Relaxed structures: LaBr3

Superlattices of LaBr3 and LaCl3 were built with (0001) interfaces. Each has n planes of Br and then n of Cl, and n was varied. Each stands free: its atoms and lattice relaxed, so the two kinds of layer share one in-plane lattice. The two pure crystals are given unstrained, in the same structure.

LaBr3 (P63/m), relaxed in MS2 (VASP):
{"group": "P6_3/m", "cell": {"a": 8.031, "c": 4.508}, "sites": [["Br", "6h", 0.0868, 0.3884, 0.75], ["La", "2c", "1/3", "2/3", 0.25]]}

La2Br3Cl3 (P-6), 1 + 1 superlattice, relaxed in r2SCAN (VASP):
{"group": "P-6", "cell": {"a": 7.773, "c": 4.44}, "sites": [["Br", "3k", 0.3009, 0.2475, 0.5], ["Cl", "3j", 0.0764, 0.4198, 0], ["La", "1a", 0, 0, 0], ["La", "1d", "1/3", "2/3", 0.5]]}

La2Br3Cl3 (P-6), 1 + 1 superlattice, relaxed in PBEsol (VASP):
{"group": "P-6", "cell": {"a": 7.652, "c": 4.379}, "sites": [["Br", "3k", 0.3022, 0.248, 0.5], ["Cl", "3j", 0.0747, 0.4192, 0], ["La", "1a", 0, 0, 0], ["La", "1d", "1/3", "2/3", 0.5]]}

La2Br3Cl3 (P-6), 1 + 1 superlattice, relaxed in MS2 (VASP):
{"group": "P-6", "cell": {"a": 7.752, "c": 4.436}, "sites": [["Br", "3j", 0.2997, 0.0523, 0], ["Cl", "3k", 0.0769, 0.6572, 0.5], ["La", "1b", 0, 0, 0.5], ["La", "1c", "1/3", "2/3", 0]]}

La2Br3Cl3 (P-3), 2 + 2 superlattice, relaxed in PBEsol (VASP):
{"group": "P-3", "cell": {"a": 7.674, "c": 8.783}, "sites": [["Br", "6g", 0.0851, 0.3769, 0.1294], ["Cl", "6g", 0.0876, 0.3979, 0.6217], ["La", "2d", "1/3", "2/3", 0.3831], ["La", "2d", "1/3", "2/3", 0.8675]]}

La2Br3Cl3 (P-6), 3 + 3 superlattice, relaxed in r2SCAN (VASP):
{"group": "P-6", "cell": {"a": 7.795, "c": 13.359}, "sites": [["Br", "3k", 0.0523, 0.6342, 0.5], ["Br", "6l", 0.291, 0.0429, 0.3261], ["Cl", "3j", 0.2736, 0.0308, 0], ["Cl", "6l", 0.068, 0.6464, 0.1598], ["La", "1b", 0, 0, 0.5], ["La", "1c", "1/3", "2/3", 0], ["La", "2g", 0, 0, 0.1582], ["La", "2h", "1/3", "2/3", 0.3239]]}

La2Br3Cl3 (P-6), 3 + 3 superlattice, relaxed in PBEsol (VASP):
{"group": "P-6", "cell": {"a": 7.67, "c": 13.179}, "sites": [["Br", "3k", 0.0509, 0.6322, 0.5], ["Br", "6l", 0.2924, 0.0443, 0.3267], ["Cl", "3j", 0.2751, 0.0302, 0], ["Cl", "6l", 0.0664, 0.646, 0.1603], ["La", "1b", 0, 0, 0.5], ["La", "1c", "1/3", "2/3", 0], ["La", "2g", 0, 0, 0.1585], ["La", "2h", "1/3", "2/3", 0.3243]]}
